Relaxed structures: SnPt4S7Se3

Hydrostatic pressure was applied to SnPt4S7Se3. The atoms and the lattice relaxed at each pressure.

SnPt4S7Se3 (P3m1), relaxed in rev-vdW-DF2 (VASP):
{"group": "P3m1", "cell": {"a": 3.657, "c": 25.688}, "sites": [["Pt", "1a", 0, 0, 0.0195], ["Pt", "1a", 0, 0, 0.2132], ["Pt", "1a", 0, 0, 0.3954], ["Pt", "1a", 0, 0, 0.5782], ["S", "1b", "1/3", "2/3", 0.0662], ["S", "1b", "1/3", "2/3", 0.2601], ["S", "1b", "1/3", "2/3", 0.4415], ["S", "1b", "1/3", "2/3", 0.6245], ["S", "1b", "1/3", "2/3", 0.8582], ["S", "1c", "2/3", "1/3", 0.3493], ["S", "1c", "2/3", "1/3", 0.5323], ["Se", "1c", "2/3", "1/3", 0.1611], ["Se", "1c", "2/3", "1/3", 0.7346], ["Se", "1c", "2/3", "1/3", 0.9669], ["Sn", "1a", 0, 0, 0.7991]]}

SnPt4S7Se3 (P3m1), at 1.5 GPa, relaxed in r2SCAN+D3(BJ) (VASP):
{"group": "P3m1", "cell": {"a": 3.617, "c": 25.485}, "sites": [["Pt", "1a", 0, 0, 0.0179], ["Pt", "1a", 0, 0, 0.213], ["Pt", "1a", 0, 0, 0.3962], ["Pt", "1a", 0, 0, 0.5797], ["S", "1b", "1/3", "2/3", 0.0648], ["S", "1b", "1/3", "2/3", 0.26], ["S", "1b", "1/3", "2/3", 0.4425], ["S", "1b", "1/3", "2/3", 0.6263], ["S", "1b", "1/3", "2/3", 0.8567], ["S", "1c", "2/3", "1/3", 0.3499], ["S", "1c", "2/3", "1/3", 0.5336], ["Se", "1c", "2/3", "1/3", 0.1609], ["Se", "1c", "2/3", "1/3", 0.7346], ["Se", "1c", "2/3", "1/3", 0.9653], ["Sn", "1a", 0, 0, 0.7984]]}

SnPt4S7Se3 (P3m1), at 1.5 GPa, relaxed in rev-vdW-DF2 (VASP):
{"group": "P3m1", "cell": {"a": 3.652, "c": 24.824}, "sites": [["Pt", "1a", 0, 0, 0.0185], ["Pt", "1a", 0, 0, 0.2125], ["Pt", "1a", 0, 0, 0.3958], ["Pt", "1a", 0, 0, 0.5792], ["S", "1b", "1/3", "2/3", 0.0667], ["S", "1b", "1/3", "2/3", 0.2608], ["S", "1b", "1/3", "2/3", 0.4433], ["S", "1b", "1/3", "2/3", 0.6271], ["S", "1b", "1/3", "2/3", 0.8604], ["S", "1c", "2/3", "1/3", 0.3483], ["S", "1c", "2/3", "1/3", 0.5319], ["Se", "1c", "2/3", "1/3", 0.1588], ["Se", "1c", "2/3", "1/3", 0.7329], ["Se", "1c", "2/3", "1/3", 0.9643], ["Sn", "1a", 0, 0, 0.7994]]}

SnPt4S7Se3 (P3m1), at 3 GPa, relaxed in r2SCAN+D3(BJ) (VASP):
{"group": "P3m1", "cell": {"a": 3.611, "c": 24.799}, "sites": [["Pt", "1a", 0, 0, 0.018], ["Pt", "1a", 0, 0, 0.2127], ["Pt", "1a", 0, 0, 0.3962], ["Pt", "1a", 0, 0, 0.5798], ["S", "1b", "1/3", "2/3", 0.0661], ["S", "1b", "1/3", "2/3", 0.2609], ["S", "1b", "1/3", "2/3", 0.4436], ["S", "1b", "1/3", "2/3", 0.6275], ["S", "1b", "1/3", "2/3", 0.8584], ["S", "1c", "2/3", "1/3", 0.3488], ["S", "1c", "2/3", "1/3", 0.5326], ["Se", "1c", "2/3", "1/3", 0.1594], ["Se", "1c", "2/3", "1/3", 0.7333], ["Se", "1c", "2/3", "1/3", 0.9642], ["Sn", "1a", 0, 0, 0.7986]]}

SnPt4S7Se3 (P3m1), at 3 GPa, relaxed in rev-vdW-DF2 (VASP):
{"group": "P3m1", "cell": {"a": 3.645, "c": 24.26}, "sites": [["Pt", "1a", 0, 0, 0.0177], ["Pt", "1a", 0, 0, 0.2122], ["Pt", "1a", 0, 0, 0.3963], ["Pt", "1a", 0, 0, 0.58], ["S", "1b", "1/3", "2/3", 0.0669], ["S", "1b", "1/3", "2/3", 0.2615], ["S", "1b", "1/3", "2/3", 0.4447], ["S", "1b", "1/3", "2/3", 0.6288], ["S", "1b", "1/3", "2/3", 0.8617], ["S", "1c", "2/3", "1/3", 0.3477], ["S", "1c", "2/3", "1/3", 0.5317], ["Se", "1c", "2/3", "1/3", 0.1574], ["Se", "1c", "2/3", "1/3", 0.7315], ["Se", "1c", "2/3", "1/3", 0.9624], ["Sn", "1a", 0, 0, 0.7993]]}

SnPt4S7Se3 (P3m1), at 6 GPa, relaxed in r2SCAN+D3(BJ) (VASP):
{"group": "P3m1", "cell": {"a": 3.599, "c": 23.888}, "sites": [["Pt", "1a", 0, 0, 0.0177], ["Pt", "1a", 0, 0, 0.2122], ["Pt", "1a", 0, 0, 0.3964], ["Pt", "1a", 0, 0, 0.5803], ["S", "1b", "1/3", "2/3", 0.0673], ["S", "1b", "1/3", "2/3", 0.262], ["S", "1b", "1/3", "2/3", 0.4453], ["S", "1b", "1/3", "2/3", 0.6296], ["S", "1b", "1/3", "2/3", 0.8608], ["S", "1c", "2/3", "1/3", 0.3474], ["S", "1c", "2/3", "1/3", 0.5315], ["Se", "1c", "2/3", "1/3", 0.1571], ["Se", "1c", "2/3", "1/3", 0.7315], ["Se", "1c", "2/3", "1/3", 0.962], ["Sn", "1a", 0, 0, 0.7989]]}

SnPt4S7Se3 (P3m1), at 6 GPa, relaxed in rev-vdW-DF2 (VASP):
{"group": "P3m1", "cell": {"a": 3.63, "c": 23.489}, "sites": [["Pt", "1a", 0, 0, 0.0166], ["Pt", "1a", 0, 0, 0.2119], ["Pt", "1a", 0, 0, 0.3968], ["Pt", "1a", 0, 0, 0.5812], ["S", "1b", "1/3", "2/3", 0.0672], ["S", "1b", "1/3", "2/3", 0.2626], ["S", "1b", "1/3", "2/3", 0.4466], ["S", "1b", "1/3", "2/3", 0.6313], ["S", "1b", "1/3", "2/3", 0.8635], ["S", "1c", "2/3", "1/3", 0.3469], ["S", "1c", "2/3", "1/3", 0.5314], ["Se", "1c", "2/3", "1/3", 0.1555], ["Se", "1c", "2/3", "1/3", 0.7297], ["Se", "1c", "2/3", "1/3", 0.9597], ["Sn", "1a", 0, 0, 0.7993]]}
